Relaxed structures: YPd5Te

In YPd5Te, one Y atom in 4 was replaced by La or Gd. All runs used one cell of 28 atoms, in which the atoms and the lattice relaxed.

YPd5Te (P4/mmm), relaxed in PBEsol:
{"group": "P4/mmm", "cell": {"a": 4.118, "c": 7.347}, "sites": [["Pd", "1c", 0.5, 0.5, 0], ["Pd", "4i", 0, 0.5, 0.2724], ["Te", "1d", 0.5, 0.5, 0.5], ["Y", "1a", 0, 0, 0]]}

La substituting for Y in YPd5Te (P4/mmm), 1 in 4, relaxed in PBEsol:
{"group": "I4/mmm", "cell": {"a": 8.311, "c": 14.592}, "sites": [["La", "2a", 0, 0, 0], ["Pd", "8h", 0.2476, 0.2476, 0.5], ["Pd", "16n", 0, 0.2492, 0.3632], ["Pd", "16n", 0, 0.2536, 0.1378], ["Te", "8f", 0.25, 0.25, 0.25], ["Y", "2b", 0, 0, 0.5], ["Y", "4c", 0, 0.5, 0]]}

La substituting for Y in YPd5Te (P4/mmm), 1 in 4, relaxed in r2SCAN:
{"group": "I4/mmm", "cell": {"a": 8.458, "c": 14.525}, "sites": [["La", "2a", 0, 0, 0], ["Pd", "8h", 0.2472, 0.2472, 0.5], ["Pd", "16n", 0, 0.2493, 0.3633], ["Pd", "16n", 0, 0.255, 0.138], ["Te", "8f", 0.25, 0.25, 0.25], ["Y", "2b", 0, 0, 0.5], ["Y", "4c", 0, 0.5, 0]]}

Gd substituting for Y in YPd5Te (P4/mmm), 1 in 4, spin-polarized, relaxed in PBEsol:
{"group": "I4/mmm", "cell": {"a": 8.247, "c": 14.682}, "sites": [["Gd", "2a", 0, 0, 0], ["Pd", "8h", 0.2496, 0.2496, 0.5], ["Pd", "16n", 0, 0.2499, 0.3637], ["Pd", "16n", 0, 0.2505, 0.1364], ["Te", "8f", 0.25, 0.25, 0.25], ["Y", "2b", 0, 0, 0.5], ["Y", "4c", 0, 0.5, 0]]}

Gd substituting for Y in YPd5Te (P4/mmm), 1 in 4, spin-polarized, relaxed in r2SCAN:
{"group": "I4/mmm", "cell": {"a": 8.375, "c": 14.658}, "sites": [["Gd", "2a", 0, 0, 0], ["Pd", "8h", 0.2495, 0.2495, 0.5], ["Pd", "16n", 0, 0.2499, 0.3639], ["Pd", "16n", 0, 0.2508, 0.1363], ["Te", "8f", 0.25, 0.25, 0.25], ["Y", "2b", 0, 0, 0.5], ["Y", "4c", 0, 0.5, 0]]}
